Relaxed structures: RuCo3Si8

Hydrostatic pressure was applied to RuCo3Si8. The atoms and the lattice relaxed at each pressure.

RuCo3Si8 (R-3m), at 2 GPa, relaxed in r2SCAN (VASP):
{"group": "R-3m", "cell": {"a": 3.742, "c": 38.408}, "sites": [["Co", "3a", 0, 0, 0], ["Co", "6c", 0, 0, 0.2535], ["Ru", "3b", 0, 0, 0.5], ["Si", "6c", 0, 0, 0.0595], ["Si", "6c", 0, 0, 0.1955], ["Si", "6c", 0, 0, 0.3133], ["Si", "6c", 0, 0, 0.4341]]}

RuCo3Si8 (R-3m), at 2 GPa, relaxed in PBEsol (VASP):
{"group": "R-3m", "cell": {"a": 3.743, "c": 38.317}, "sites": [["Co", "3a", 0, 0, 0], ["Co", "6c", 0, 0, 0.2535], ["Ru", "3b", 0, 0, 0.5], ["Si", "6c", 0, 0, 0.0597], ["Si", "6c", 0, 0, 0.1951], ["Si", "6c", 0, 0, 0.3134], ["Si", "6c", 0, 0, 0.4342]]}

RuCo3Si8 (R-3m), at 4 GPa, relaxed in r2SCAN (VASP):
{"group": "R-3m", "cell": {"a": 3.73, "c": 38.29}, "sites": [["Co", "3a", 0, 0, 0], ["Co", "6c", 0, 0, 0.2535], ["Ru", "3b", 0, 0, 0.5], ["Si", "6c", 0, 0, 0.0595], ["Si", "6c", 0, 0, 0.1955], ["Si", "6c", 0, 0, 0.3133], ["Si", "6c", 0, 0, 0.4341]]}

RuCo3Si8 (R-3m), at 4 GPa, relaxed in PBEsol (VASP):
{"group": "R-3m", "cell": {"a": 3.73, "c": 38.203}, "sites": [["Co", "3a", 0, 0, 0], ["Co", "6c", 0, 0, 0.2535], ["Ru", "3b", 0, 0, 0.5], ["Si", "6c", 0, 0, 0.0597], ["Si", "6c", 0, 0, 0.1951], ["Si", "6c", 0, 0, 0.3133], ["Si", "6c", 0, 0, 0.4342]]}

RuCo3Si8 (R-3m), at 6 GPa, relaxed in r2SCAN (VASP):
{"group": "R-3m", "cell": {"a": 3.718, "c": 38.186}, "sites": [["Co", "3a", 0, 0, 0], ["Co", "6c", 0, 0, 0.2535], ["Ru", "3b", 0, 0, 0.5], ["Si", "6c", 0, 0, 0.0595], ["Si", "6c", 0, 0, 0.1955], ["Si", "6c", 0, 0, 0.3133], ["Si", "6c", 0, 0, 0.4341]]}

RuCo3Si8 (R-3m), at 6 GPa, relaxed in PBEsol (VASP):
{"group": "R-3m", "cell": {"a": 3.719, "c": 38.089}, "sites": [["Co", "3a", 0, 0, 0], ["Co", "6c", 0, 0, 0.2535], ["Ru", "3b", 0, 0, 0.5], ["Si", "6c", 0, 0, 0.0597], ["Si", "6c", 0, 0, 0.1951], ["Si", "6c", 0, 0, 0.3133], ["Si", "6c", 0, 0, 0.4342]]}

RuCo3Si8 (R-3m), at 8 GPa, relaxed in r2SCAN (VASP):
{"group": "R-3m", "cell": {"a": 3.707, "c": 38.08}, "sites": [["Co", "3a", 0, 0, 0], ["Co", "6c", 0, 0, 0.2535], ["Ru", "3b", 0, 0, 0.5], ["Si", "6c", 0, 0, 0.0595], ["Si", "6c", 0, 0, 0.1955], ["Si", "6c", 0, 0, 0.3133], ["Si", "6c", 0, 0, 0.4341]]}

RuCo3Si8 (R-3m), at 8 GPa, relaxed in PBEsol (VASP):
{"group": "R-3m", "cell": {"a": 3.707, "c": 37.986}, "sites": [["Co", "3a", 0, 0, 0], ["Co", "6c", 0, 0, 0.2535], ["Ru", "3b", 0, 0, 0.5], ["Si", "6c", 0, 0, 0.0597], ["Si", "6c", 0, 0, 0.1952], ["Si", "6c", 0, 0, 0.3133], ["Si", "6c", 0, 0, 0.4341]]}
